Relaxed structures from a DFT study of interstitial Al in Ta3N5 (Cmcm)

They can include metastable forms and reference structures, such as a clean host or a free molecule. Learned potentials proposed many of the starting structures, and made any amorphous part.

A periodic cell (50 N and 30 Ta atoms), relaxed in HSE06:
80
Lattice="0 -10.2616 0 0 0 10.2984 -9.6807 -5.1308 0" pbc="T T T"
Ta -7.742 -11.634 0.618
Ta -3.87 -11.634 0.618
Ta -9.678 -6.503 0.618
Ta -5.806 -6.503 0.618
Ta -1.934 -6.503 0.618
N -5.81 -12.24 0.765
N -7.746 -7.11 0.765
N -3.874 -7.11 0.765
N -0.002 -7.11 0.765
N -1.938 -1.979 0.765
N -7.748 -9.781 1.218
N -3.875 -9.781 1.218
N -0.003 -9.781 1.218
N -5.812 -4.65 1.218
N -1.939 -4.65 1.218
N -7.749 -12.698 2.574
Ta -7.757 -8.251 2.574
Ta -3.885 -8.251 2.574
Ta -0.012 -8.251 2.574
N -5.813 -7.567 2.574
N -1.94 -7.567 2.574
Ta -5.821 -3.12 2.574
Ta -1.948 -3.12 2.574
N -3.877 -2.437 2.574
N -0.004 -2.437 2.574
N -9.679 -14.912 3.933
N -7.743 -9.781 3.933
N -3.871 -9.781 3.933
N -5.807 -4.65 3.933
N -1.935 -4.65 3.933
N -5.811 -12.241 4.382
N -7.747 -7.11 4.382
N -3.875 -7.11 4.382
N -0.003 -7.11 4.382
N -1.939 -1.979 4.382
Ta -7.745 -11.633 4.533
Ta -3.872 -11.633 4.533
Ta -5.809 -6.502 4.533
Ta -1.936 -6.502 4.533
Ta 0 -1.371 4.533
Ta -7.744 -8.89 5.765
Ta -3.872 -8.89 5.765
Ta 0 -8.89 5.765
Ta -5.808 -3.759 5.765
Ta -1.936 -3.759 5.765
N -7.742 -13.413 5.917
N -9.678 -8.282 5.917
N -5.806 -8.282 5.917
N -1.933 -8.282 5.917
N -3.869 -3.151 5.917
N -7.746 -10.742 6.366
N -3.874 -10.742 6.366
N -5.81 -5.611 6.366
N -1.938 -5.611 6.366
N -0.001 -0.48 6.366
N -9.676 -12.956 7.725
N -5.804 -12.956 7.725
Ta -7.732 -12.272 7.725
Ta -3.86 -12.272 7.725
N -7.74 -7.825 7.725
N -3.868 -7.825 7.725
Ta -9.668 -7.141 7.725
Ta -5.796 -7.141 7.725
Ta -1.924 -7.141 7.725
N -1.932 -2.694 7.725
N -7.741 -10.742 9.081
N -3.869 -10.742 9.081
N -9.678 -5.611 9.081
N -5.805 -5.611 9.081
N -1.933 -5.611 9.081
N -7.743 -13.414 9.534
N -9.679 -8.283 9.534
N -5.807 -8.283 9.534
N -1.934 -8.283 9.534
N -3.871 -3.152 9.534
Ta -7.747 -8.89 9.681
Ta -3.875 -8.89 9.681
Ta -0.002 -8.89 9.681
Ta -5.811 -3.759 9.681
Ta -1.938 -3.759 9.681

A periodic cell (1 Al, 50 N and 30 Ta atoms, charge +3), relaxed in HSE06:
81
Lattice="0 -10.2616 0 0 0 10.2984 -9.6807 -5.1308 0" pbc="T T T"
Ta -7.746 -11.64 0.59
Ta -3.837 -11.616 0.586
Ta -9.663 -6.54 0.594
Ta -5.825 -6.535 0.59
Ta -1.972 -6.485 0.59
N -5.796 -12.243 0.783
N -7.745 -7.144 0.769
N -3.897 -7.091 0.756
N -0.019 -7.112 0.788
N -1.918 -1.953 0.757
N -7.748 -9.806 1.204
N -3.87 -9.773 1.201
N -1.952 -4.639 1.2
N -9.321 -14.923 1.276
N -6.172 -4.659 1.274
Ta -5.72 -13.272 2.567
N -7.749 -12.85 2.567
Ta -7.756 -8.315 2.567
Ta -3.926 -8.257 2.565
Ta -0.113 -8.144 2.563
N -9.666 -7.574 2.567
N -5.833 -7.572 2.567
N -1.998 -7.564 2.564
Al -7.749 -4.743 2.572
Ta -1.911 -3.123 2.566
N -3.823 -2.442 2.567
N -9.311 -14.924 3.864
N -7.739 -9.807 3.935
N -3.863 -9.773 3.934
N -6.176 -4.66 3.863
N -1.942 -4.64 3.935
N -0.02 -7.116 4.343
N -5.797 -12.244 4.351
N -7.746 -7.145 4.366
N -3.896 -7.09 4.375
N -1.92 -1.954 4.375
Ta -7.748 -11.641 4.546
Ta -3.839 -11.616 4.548
Ta -9.666 -6.541 4.544
Ta -5.825 -6.537 4.546
Ta -1.973 -6.485 4.547
Ta -9.66 -14.008 5.772
Ta -7.743 -8.889 5.772
Ta -3.863 -8.886 5.763
Ta -1.942 -3.755 5.765
Ta -5.829 -3.743 5.77
N -7.743 -13.384 5.915
N -9.673 -8.254 5.904
N -5.807 -8.255 5.905
N -1.919 -8.28 5.89
N -3.881 -3.154 5.894
N -5.738 -5.593 6.335
N -0.073 -0.464 6.334
N -7.752 -10.747 6.358
N -3.882 -10.739 6.367
N -1.925 -5.608 6.367
N -9.667 -13.011 7.719
N -5.813 -13.007 7.717
Ta -7.731 -12.273 7.718
Ta -3.855 -12.275 7.716
N -7.738 -7.801 7.718
N -3.859 -7.82 7.717
Ta -5.78 -7.118 7.716
Ta -1.928 -7.143 7.717
N -1.937 -2.689 7.716
Ta 0 -1.989 7.718
N -7.742 -10.746 9.076
N -3.877 -10.739 9.064
N -5.741 -5.593 9.096
N -1.921 -5.608 9.064
N -0.062 -0.463 9.096
N -7.743 -13.384 9.523
N -9.675 -8.255 9.528
N -5.809 -8.255 9.53
N -1.921 -8.282 9.547
N -3.882 -3.153 9.542
Ta -9.665 -14.007 9.656
Ta -7.745 -8.887 9.659
Ta -3.866 -8.886 9.668
Ta -1.944 -3.755 9.666
Ta -5.83 -3.744 9.66

A periodic cell (1 Al, 50 N and 30 Ta atoms, charge +2, net moment 1 μB), relaxed in HSE06:
81
Lattice="0 -10.2616 0 0 0 10.2984 -9.6807 -5.1308 0" pbc="T T T"
Ta -7.744 -11.65 0.582
Ta -3.833 -11.609 0.586
Ta -9.663 -6.534 0.588
Ta -5.82 -6.546 0.581
Ta -1.969 -6.49 0.601
N -5.788 -12.234 0.794
N -7.751 -7.141 0.768
N -3.897 -7.092 0.76
N -0.014 -7.108 0.79
N -1.917 -1.952 0.757
N -7.749 -9.808 1.202
N -3.875 -9.77 1.206
N -1.942 -4.64 1.203
N -9.323 -14.921 1.279
N -6.168 -4.665 1.273
Ta -5.71 -13.267 2.567
N -7.74 -12.846 2.571
Ta -7.756 -8.318 2.564
Ta -3.924 -8.252 2.571
Ta -0.11 -8.138 2.56
N -9.664 -7.567 2.568
N -5.838 -7.564 2.567
N -1.998 -7.571 2.57
Al -7.746 -4.747 2.568
Ta -1.905 -3.124 2.569
N -3.814 -2.444 2.567
N -9.316 -14.924 3.858
N -7.742 -9.808 3.937
N -3.882 -9.769 3.934
N -6.171 -4.665 3.859
N -1.942 -4.64 3.935
N -5.789 -12.239 4.344
N -0.014 -7.104 4.337
N -7.751 -7.145 4.371
N -3.896 -7.088 4.379
N -1.918 -1.953 4.378
Ta -7.745 -11.649 4.549
Ta -3.833 -11.61 4.548
Ta -9.658 -6.539 4.548
Ta -5.824 -6.541 4.546
Ta -1.971 -6.49 4.544
Ta -9.664 -13.998 5.767
Ta -7.746 -8.889 5.769
Ta -3.862 -8.877 5.773
Ta -1.949 -3.76 5.768
Ta -5.832 -3.742 5.775
N -7.739 -13.38 5.903
N -5.818 -8.256 5.905
N -1.922 -8.283 5.876
N -3.879 -3.153 5.886
N 0.001 -3.128 5.908
N -5.74 -5.593 6.336
N -0.06 -0.459 6.335
N -7.74 -10.748 6.362
N -3.873 -10.738 6.368
N -1.924 -5.615 6.368
N -9.665 -13.016 7.713
N -5.811 -13.006 7.716
Ta -7.736 -12.282 7.717
Ta -3.863 -12.273 7.72
N -7.749 -7.803 7.718
N -3.873 -7.831 7.715
Ta -1.926 -7.157 7.717
Ta -5.784 -7.129 7.717
N -1.939 -2.697 7.718
Ta -0.006 -1.99 7.714
N -7.747 -10.747 9.072
N -3.874 -10.736 9.066
N -5.744 -5.592 9.094
N -1.932 -5.616 9.066
N -0.06 -0.459 9.095
N -7.733 -13.378 9.53
N -5.819 -8.256 9.525
N -3.882 -3.154 9.55
N 0.001 -3.128 9.529
Ta -9.666 -13.996 9.644
N -1.925 -8.281 9.553
Ta -7.749 -8.887 9.659
Ta -3.864 -8.869 9.672
Ta -1.949 -3.761 9.663
Ta -5.833 -3.741 9.664

A periodic cell (1 Al, 50 N and 30 Ta atoms, charge +1), relaxed in HSE06:
81
Lattice="0 -10.2616 0 0 0 10.2984 -9.6807 -5.1308 0" pbc="T T T"
Ta -7.735 -11.636 0.606
Ta -3.861 -11.626 0.607
Ta -5.787 -6.554 0.553
Ta -1.935 -6.508 0.616
Ta -0.023 -1.408 0.559
N -9.677 -12.281 0.754
N -5.805 -12.265 0.762
N -7.743 -7.054 0.839
N -3.864 -7.101 0.769
N -1.946 -1.956 0.764
N -7.72 -9.782 1.191
N -3.877 -9.787 1.213
N -1.91 -4.655 1.201
N -9.288 -14.938 1.272
N -6.157 -4.679 1.273
Ta -5.823 -13.304 2.575
N -7.748 -12.554 2.572
Ta -7.774 -8.263 2.567
Ta -3.902 -8.254 2.573
Ta -0.005 -8.19 2.56
N -5.799 -7.567 2.574
N -1.923 -7.593 2.569
Al -7.736 -5.16 2.575
Ta -1.942 -3.129 2.563
N -3.883 -2.485 2.566
N -0.014 -2.463 2.566
N -9.314 -14.943 3.853
N -7.758 -9.782 3.942
N -3.901 -9.793 3.929
N -6.188 -4.675 3.861
N -1.942 -4.657 3.925
N -7.748 -7.044 4.302
N -5.808 -12.267 4.383
N -3.861 -7.093 4.372
N -0.001 -7.138 4.375
N -1.944 -1.957 4.37
Ta -7.746 -11.639 4.534
Ta -3.865 -11.632 4.54
Ta -1.94 -6.505 4.524
Ta -5.786 -6.548 4.577
Ta -0.021 -1.406 4.582
Ta -9.658 -14.015 5.747
Ta -7.742 -8.913 5.746
Ta -3.852 -8.905 5.769
Ta -5.82 -3.76 5.779
Ta -1.948 -3.782 5.757
N -7.744 -13.372 5.914
N -9.67 -8.266 5.88
N -5.813 -8.257 5.882
N -1.921 -8.315 5.875
N -3.872 -3.186 5.879
N -3.887 -10.759 6.371
N -7.72 -10.722 6.388
N -5.731 -5.606 6.363
N -1.893 -5.633 6.365
N -0.022 -0.476 6.36
N -9.672 -13.025 7.713
N -5.809 -13.013 7.709
Ta -7.731 -12.288 7.712
Ta -3.855 -12.294 7.721
N -3.863 -7.883 7.719
N -7.74 -7.806 7.723
Ta -1.922 -7.164 7.705
Ta -9.66 -7.139 7.71
Ta -5.797 -7.146 7.723
N -1.935 -2.741 7.716
N -3.892 -10.762 9.071
N -7.766 -10.729 9.056
N -5.767 -5.611 9.075
N -1.941 -5.633 9.065
N -0.075 -0.477 9.074
N -7.724 -13.37 9.513
N -5.812 -8.268 9.546
N -3.885 -3.178 9.548
Ta -9.656 -14.018 9.646
N -9.67 -8.257 9.56
N -1.92 -8.303 9.551
Ta -7.747 -8.913 9.673
Ta -3.85 -8.898 9.674
Ta -5.829 -3.76 9.69
Ta -1.955 -3.784 9.652

A periodic cell (50 N and 30 Ta atoms), relaxed in DD-RSH-CAM:
80
Lattice="0 -10.2616 0 0 0 10.2984 -9.6807 -5.1308 0" pbc="T T T"
Ta -7.742 -11.634 0.619
Ta -3.87 -11.634 0.619
Ta -9.678 -6.503 0.619
Ta -5.806 -6.503 0.619
Ta -1.933 -6.503 0.619
N -5.81 -12.241 0.766
N -7.746 -7.111 0.766
N -3.874 -7.111 0.766
N -0.002 -7.111 0.766
N -1.938 -1.98 0.766
N -7.748 -9.782 1.218
N -3.876 -9.782 1.218
N -0.003 -9.782 1.218
N -5.812 -4.651 1.218
N -1.939 -4.651 1.218
N -7.749 -12.7 2.574
Ta -7.757 -8.254 2.573
Ta -3.885 -8.254 2.573
Ta -0.013 -8.254 2.573
N -5.813 -7.57 2.574
N -1.941 -7.57 2.574
Ta -5.821 -3.123 2.573
Ta -1.949 -3.123 2.573
N -3.877 -2.439 2.574
N -0.004 -2.439 2.574
N -9.679 -14.913 3.933
N -7.743 -9.782 3.933
N -3.87 -9.782 3.933
N -5.807 -4.651 3.933
N -1.934 -4.651 3.933
N -5.811 -12.242 4.381
N -7.747 -7.111 4.381
N -3.875 -7.111 4.381
N -0.003 -7.111 4.381
N -1.939 -1.98 4.381
Ta -7.745 -11.633 4.532
Ta -3.872 -11.633 4.532
Ta -5.809 -6.502 4.532
Ta -1.936 -6.502 4.532
Ta 0 -1.372 4.532
Ta -7.744 -8.89 5.766
Ta -3.872 -8.89 5.766
Ta 0 -8.89 5.766
Ta -5.808 -3.759 5.766
Ta -1.936 -3.759 5.766
N -7.742 -13.412 5.918
N -9.678 -8.281 5.918
N -5.805 -8.281 5.918
N -1.933 -8.281 5.918
N -3.869 -3.15 5.918
N -7.746 -10.741 6.365
N -3.874 -10.741 6.365
N -5.81 -5.61 6.365
N -1.938 -5.61 6.365
N -0.002 -0.48 6.365
N -9.676 -12.954 7.725
N -5.804 -12.954 7.725
Ta -7.732 -12.27 7.725
Ta -3.859 -12.27 7.725
N -7.74 -7.823 7.725
N -3.868 -7.823 7.725
Ta -9.668 -7.139 7.725
Ta -5.796 -7.139 7.725
Ta -1.923 -7.139 7.725
N -1.932 -2.692 7.725
N -7.741 -10.741 9.081
N -3.869 -10.741 9.081
N -9.677 -5.611 9.081
N -5.805 -5.611 9.081
N -1.933 -5.611 9.081
N -7.743 -13.413 9.533
N -9.679 -8.282 9.533
N -5.807 -8.282 9.532
N -1.934 -8.282 9.533
N -3.87 -3.151 9.533
Ta -7.747 -8.889 9.68
Ta -3.875 -8.889 9.68
Ta -0.003 -8.889 9.68
Ta -5.811 -3.759 9.68
Ta -1.939 -3.759 9.68

A periodic cell (1 Al, 50 N and 30 Ta atoms, charge +3), relaxed in DD-RSH-CAM:
81
Lattice="0 -10.2616 0 0 0 10.2984 -9.6807 -5.1308 0" pbc="T T T"
Ta -7.745 -11.64 0.591
Ta -3.837 -11.616 0.587
Ta -9.662 -6.54 0.595
Ta -5.825 -6.536 0.592
Ta -1.972 -6.485 0.591
N -5.796 -12.244 0.784
N -7.745 -7.146 0.77
N -3.898 -7.092 0.757
N -0.02 -7.113 0.79
N -1.918 -1.953 0.758
N -7.748 -9.807 1.203
N -3.87 -9.773 1.201
N -1.952 -4.64 1.199
N -9.32 -14.924 1.276
N -6.173 -4.66 1.275
Ta -5.719 -13.273 2.567
N -7.749 -12.853 2.567
Ta -7.756 -8.318 2.567
Ta -3.927 -8.26 2.565
Ta -0.114 -8.145 2.563
N -9.666 -7.576 2.567
N -5.833 -7.575 2.567
N -1.999 -7.566 2.564
Al -7.75 -4.743 2.572
Ta -1.911 -3.126 2.566
N -3.823 -2.445 2.567
N -9.31 -14.925 3.863
N -7.739 -9.808 3.936
N -3.863 -9.774 3.935
N -6.177 -4.661 3.862
N -1.942 -4.64 3.935
N -5.797 -12.245 4.35
N -0.021 -7.117 4.342
N -7.746 -7.146 4.365
N -3.897 -7.091 4.374
N -1.92 -1.954 4.373
Ta -7.748 -11.641 4.545
Ta -3.839 -11.616 4.547
Ta -9.665 -6.541 4.542
Ta -5.825 -6.537 4.544
Ta -1.974 -6.485 4.546
Ta -9.66 -14.008 5.772
Ta -7.743 -8.889 5.774
Ta -3.863 -8.886 5.764
Ta -1.942 -3.754 5.766
Ta -5.829 -3.742 5.771
N -7.743 -13.383 5.916
N -9.673 -8.253 5.906
N -5.807 -8.254 5.906
N -1.919 -8.279 5.891
N -3.881 -3.153 5.895
N -5.738 -5.592 6.334
N -0.074 -0.463 6.333
N -7.753 -10.746 6.358
N -3.882 -10.738 6.366
N -1.926 -5.607 6.366
N -9.667 -13.01 7.719
N -5.813 -13.006 7.718
Ta -7.731 -12.271 7.719
Ta -3.855 -12.272 7.716
N -7.738 -7.799 7.718
N -3.859 -7.818 7.717
Ta -5.779 -7.115 7.716
Ta -1.927 -7.14 7.717
N -1.937 -2.687 7.716
Ta 0 -1.986 7.718
N -7.742 -10.745 9.077
N -3.876 -10.738 9.065
N -5.74 -5.592 9.097
N -1.921 -5.607 9.065
N -0.062 -0.463 9.097
N -7.743 -13.383 9.523
N -9.675 -8.254 9.527
N -5.809 -8.253 9.529
N -1.921 -8.281 9.546
N -3.882 -3.152 9.54
Ta -9.665 -14.007 9.655
Ta -7.745 -8.887 9.658
Ta -3.866 -8.885 9.666
Ta -1.945 -3.755 9.665
Ta -5.831 -3.743 9.659

A periodic cell (1 Al, 50 N and 30 Ta atoms, charge +2, net moment 1 μB), relaxed in DD-RSH-CAM:
81
Lattice="0 -10.2616 0 0 0 10.2984 -9.6807 -5.1308 0" pbc="T T T"
Ta -7.743 -11.65 0.583
Ta -3.833 -11.61 0.587
Ta -9.663 -6.534 0.59
Ta -5.82 -6.546 0.582
Ta -1.969 -6.489 0.602
N -5.788 -12.234 0.796
N -7.75 -7.142 0.769
N -3.897 -7.093 0.76
N -0.014 -7.109 0.792
N -1.917 -1.953 0.759
N -7.749 -9.809 1.201
N -3.874 -9.771 1.206
N -1.942 -4.641 1.202
N -9.322 -14.922 1.28
N -6.168 -4.666 1.274
Ta -5.71 -13.267 2.567
N -7.74 -12.849 2.571
Ta -7.757 -8.321 2.564
Ta -3.925 -8.254 2.57
Ta -0.111 -8.139 2.56
N -9.664 -7.57 2.568
N -5.838 -7.567 2.567
N -1.998 -7.574 2.57
Al -7.746 -4.746 2.568
Ta -1.905 -3.127 2.569
N -3.813 -2.447 2.567
N -9.315 -14.925 3.857
N -7.741 -9.809 3.938
N -3.882 -9.77 3.934
N -6.171 -4.666 3.858
N -1.941 -4.641 3.936
N -5.789 -12.24 4.342
N -0.015 -7.105 4.335
N -7.751 -7.147 4.37
N -3.896 -7.089 4.378
N -1.917 -1.953 4.377
Ta -7.745 -11.649 4.549
Ta -3.833 -11.61 4.547
Ta -9.658 -6.539 4.547
Ta -5.825 -6.541 4.544
Ta -1.972 -6.489 4.544
Ta -9.664 -13.998 5.766
Ta -7.746 -8.889 5.77
Ta -3.862 -8.878 5.774
Ta -1.949 -3.759 5.769
Ta -5.832 -3.742 5.776
N -7.739 -13.379 5.905
N -9.679 -8.257 5.91
N -5.817 -8.255 5.907
N -1.922 -8.282 5.878
N -3.879 -3.152 5.887
N -5.74 -5.592 6.335
N -0.06 -0.458 6.334
N -7.741 -10.747 6.362
N -3.873 -10.737 6.367
N -1.925 -5.613 6.367
N -9.665 -13.016 7.713
N -5.811 -13.006 7.717
Ta -7.736 -12.28 7.717
Ta -3.863 -12.271 7.72
N -7.749 -7.801 7.718
N -3.872 -7.829 7.715
Ta -1.926 -7.153 7.717
Ta -5.784 -7.126 7.717
N -1.939 -2.695 7.718
Ta -0.005 -1.988 7.714
N -7.747 -10.746 9.072
N -3.873 -10.735 9.067
N -5.743 -5.591 9.094
N -1.932 -5.615 9.067
N -0.061 -0.459 9.096
N -7.734 -13.377 9.529
N -9.679 -8.257 9.528
N -5.819 -8.255 9.523
N -3.882 -3.153 9.549
Ta -9.665 -13.997 9.643
N -1.924 -8.28 9.551
Ta -7.75 -8.887 9.658
Ta -3.864 -8.869 9.672
Ta -1.949 -3.76 9.661
Ta -5.834 -3.741 9.664

A periodic cell (1 Al, 50 N and 30 Ta atoms, charge +1), relaxed in DD-RSH-CAM:
81
Lattice="0 -10.2616 0 0 0 10.2984 -9.6807 -5.1308 0" pbc="T T T"
Ta -7.735 -11.636 0.608
Ta -3.86 -11.626 0.608
Ta -5.785 -6.554 0.554
Ta -1.935 -6.508 0.617
Ta -0.023 -1.409 0.56
N -9.677 -12.281 0.755
N -5.805 -12.266 0.764
N -7.743 -7.054 0.84
N -3.864 -7.103 0.771
N -1.946 -1.957 0.765
N -7.72 -9.782 1.19
N -3.877 -9.788 1.212
N -1.91 -4.656 1.2
N -9.29 -14.94 1.272
N -6.157 -4.68 1.273
Ta -5.823 -13.305 2.575
N -7.748 -12.555 2.572
Ta -7.775 -8.264 2.567
Ta -3.903 -8.256 2.573
Ta -0.005 -8.192 2.56
N -5.799 -7.569 2.574
N -1.922 -7.596 2.568
Al -7.736 -5.159 2.575
Ta -1.943 -3.132 2.563
N -3.884 -2.488 2.566
N -0.015 -2.467 2.566
N -9.315 -14.944 3.853
N -7.758 -9.782 3.943
N -3.9 -9.793 3.929
N -6.188 -4.677 3.861
N -1.942 -4.658 3.926
N -7.749 -7.045 4.302
N -5.808 -12.269 4.381
N -3.861 -7.094 4.37
N -0.001 -7.139 4.374
N -1.945 -1.958 4.369
Ta -7.746 -11.639 4.532
Ta -3.865 -11.632 4.539
Ta -1.94 -6.505 4.522
Ta -5.785 -6.549 4.577
Ta -0.022 -1.406 4.58
Ta -9.659 -14.015 5.748
Ta -7.742 -8.914 5.749
Ta -3.852 -8.904 5.77
Ta -5.82 -3.76 5.78
Ta -1.948 -3.781 5.758
N -7.744 -13.37 5.915
N -9.669 -8.265 5.88
N -5.813 -8.256 5.883
N -1.921 -8.314 5.877
N -3.872 -3.185 5.881
N -3.887 -10.758 6.371
N -7.721 -10.722 6.387
N -5.731 -5.605 6.362
N -1.894 -5.632 6.365
N -0.023 -0.475 6.359
N -9.672 -13.024 7.714
N -5.809 -13.012 7.709
Ta -7.73 -12.287 7.712
Ta -3.854 -12.291 7.721
N -3.863 -7.88 7.719
N -7.739 -7.804 7.723
Ta -1.921 -7.161 7.705
Ta -9.659 -7.136 7.71
Ta -5.797 -7.144 7.723
N -1.934 -2.738 7.716
N -3.891 -10.761 9.071
N -7.765 -10.729 9.057
N -5.767 -5.61 9.075
N -1.942 -5.632 9.065
N -0.075 -0.476 9.075
N -7.724 -13.369 9.512
N -5.812 -8.267 9.545
N -1.92 -8.302 9.55
N -3.885 -3.176 9.547
Ta -9.656 -14.018 9.645
N -9.669 -8.255 9.559
Ta -7.747 -8.914 9.671
Ta -3.85 -8.898 9.672
Ta -5.829 -3.76 9.689
Ta -1.955 -3.784 9.651
